Relaxed structures: AgAu2InSb2

In AgAu2InSb2, one Ag atom in 4 was replaced by Li or Pb. All runs used one cell of 24 atoms, in which the atoms and the lattice relaxed.

AgAu2InSb2 (P-4m2), relaxed in HSE06:
{"group": "P-4m2", "cell": {"a": 4.66, "c": 6.576}, "sites": [["Ag", "1b", 0.5, 0.5, 0], ["Au", "2g", 0, 0.5, 0.2522], ["In", "1d", 0, 0, 0.5], ["Sb", "1a", 0, 0, 0], ["Sb", "1c", 0.5, 0.5, 0.5]]}

Li substituting for Ag in AgAu2InSb2 (P-4m2), 1 in 4, relaxed in r2SCAN:
{"group": "I-4m2", "cell": {"a": 9.271, "c": 13.211}, "sites": [["Ag", "2b", 0, 0, 0.5], ["Ag", "4f", 0, 0.5, 0.5009], ["Au", "8i", 0, 0.2445, 0.8786], ["Au", "8i", 0, 0.2493, 0.3728], ["In", "8h", 0.2475, 0.2525, 0.75], ["Li", "2a", 0, 0, 0], ["Sb", "2c", 0, 0.5, 0.25], ["Sb", "2d", 0, 0.5, 0.75], ["Sb", "4e", 0, 0, 0.2471], ["Sb", "8g", 0.25, 0.25, 0.5]]}

Li substituting for Ag in AgAu2InSb2 (P-4m2), 1 in 4, relaxed in PBEsol:
{"group": "I-4m2", "cell": {"a": 9.182, "c": 13.168}, "sites": [["Ag", "2b", 0, 0, 0.5], ["Ag", "4f", 0, 0.5, 0.0086], ["Au", "8i", 0, 0.2443, 0.3701], ["Au", "8i", 0, 0.2501, 0.8818], ["In", "8h", 0.2457, 0.2543, 0.75], ["Li", "2a", 0, 0, 0], ["Sb", "2c", 0, 0.5, 0.25], ["Sb", "2d", 0, 0.5, 0.75], ["Sb", "4e", 0, 0, 0.2412], ["Sb", "8g", 0.2469, 0.2469, 0.5]]}

Li substituting for Ag in AgAu2InSb2 (P-4m2), 1 in 4, relaxed in HSE06:
{"group": "I-4m2", "cell": {"a": 9.271, "c": 13.179}, "sites": [["Ag", "2b", 0, 0, 0.5], ["Ag", "4f", 0, 0.5, 0.503], ["Au", "8i", 0, 0.2426, 0.8782], ["Au", "8i", 0, 0.2504, 0.3734], ["In", "8h", 0.2479, 0.2521, 0.75], ["Li", "2a", 0, 0, 0], ["Sb", "2c", 0, 0.5, 0.25], ["Sb", "2d", 0, 0.5, 0.75], ["Sb", "4e", 0, 0, 0.2487], ["Sb", "8g", 0.2497, 0.2497, 0]]}

Pb substituting for Ag in AgAu2InSb2 (P-4m2), 1 in 4, relaxed in r2SCAN:
24
Lattice="0.0036 9.3815 -0.0044 -9.3857 -0.0036 0.0298 4.6734 4.6894 6.6508" pbc="T T T"
Ag -2.63 2.343 0.033
Sb -4.576 4.703 0.027
Sb -0.05 4.769 0.014
Sb -0.034 9.3 0.011
Sb -4.575 9.368 0.014
Pb -7.047 2.35 0.068
Ag -7.171 7.114 0.129
Au -0.166 2.333 1.626
Au -4.678 7.038 1.589
Au -0.123 7.032 1.745
Au -4.752 2.336 1.932
In 0.031 4.67 3.319
Sb -7.039 7.027 3.268
Sb -2.417 7.05 3.294
In 0.003 9.393 3.338
In -4.67 4.754 3.367
In -4.664 9.314 3.38
Sb -2.352 11.728 3.371
Sb 2.263 11.724 3.475
Au -2.27 4.64 4.969
Au 2.402 4.771 4.964
Au 2.389 9.286 4.951
Au -2.289 9.487 5.037
Ag 2.328 11.716 6.532

Pb substituting for Ag in AgAu2InSb2 (P-4m2), 1 in 4, relaxed in PBEsol:
24
Lattice="-0.0046 9.2829 -0.0338 -9.3168 0.0046 0.0641 4.6106 4.6151 6.5696" pbc="T T T"
Sb -4.526 4.648 0.019
Sb -0.073 4.691 -0.006
Sb -0.051 9.196 -0.024
Sb -4.539 9.269 0.001
Pb -7.005 2.335 0.093
Ag -2.522 2.367 0.08
Ag -7.114 7.059 0.158
Au -4.636 6.956 1.576
Au -0.122 2.289 1.66
Au -0.162 6.941 1.662
Au -4.703 2.297 1.877
Sb -7.006 6.944 3.201
In -0.015 4.631 3.295
In -4.673 4.687 3.34
Sb -2.398 6.959 3.263
In -4.659 9.217 3.339
In -0.045 9.261 3.293
Sb -2.349 11.585 3.323
Sb 2.257 11.592 3.408
Au -2.309 4.576 4.949
Au 2.337 4.742 4.906
Au 2.327 9.166 4.853
Au -2.325 9.374 5.007
Ag 2.24 11.591 6.406
